Relaxed structures: Ge

In pure Ge at 1.5 GPa, every Ge atom was replaced by C, Si or Pb. Each began in the structure of Ge, and the atoms and the lattice relaxed at 1.5 GPa within its symmetry.

Ge (Fd-3m), at 1.5 GPa, relaxed in PBE+rVV10L (VASP):
{"group": "Fd-3m", "origin": 2, "cell": {"a": 5.719}, "sites": [["Ge", "8a", 0.125, 0.125, 0.125]]}

Pb (Fd-3m), at 1.5 GPa, relaxed in LDA (GPAW):
{"group": "Fd-3m", "origin": 2, "cell": {"a": 6.708}, "sites": [["Pb", "8a", 0.125, 0.125, 0.125]]}

Pb (Fd-3m), at 1.5 GPa, relaxed in PBE+rVV10L (VASP):
{"group": "Fd-3m", "origin": 2, "cell": {"a": 6.868}, "sites": [["Pb", "8a", 0.125, 0.125, 0.125]]}

Pb (Fd-3m), at 1.5 GPa, relaxed in r2SCAN+rVV10 (VASP):
{"group": "Fd-3m", "origin": 2, "cell": {"a": 6.793}, "sites": [["Pb", "8a", 0.125, 0.125, 0.125]]}

Pb (Fd-3m), at 1.5 GPa, relaxed in PBE (CP2K):
{"group": "Fd-3m", "origin": 2, "cell": {"a": 6.865}, "sites": [["Pb", "8a", 0.125, 0.125, 0.125]]}
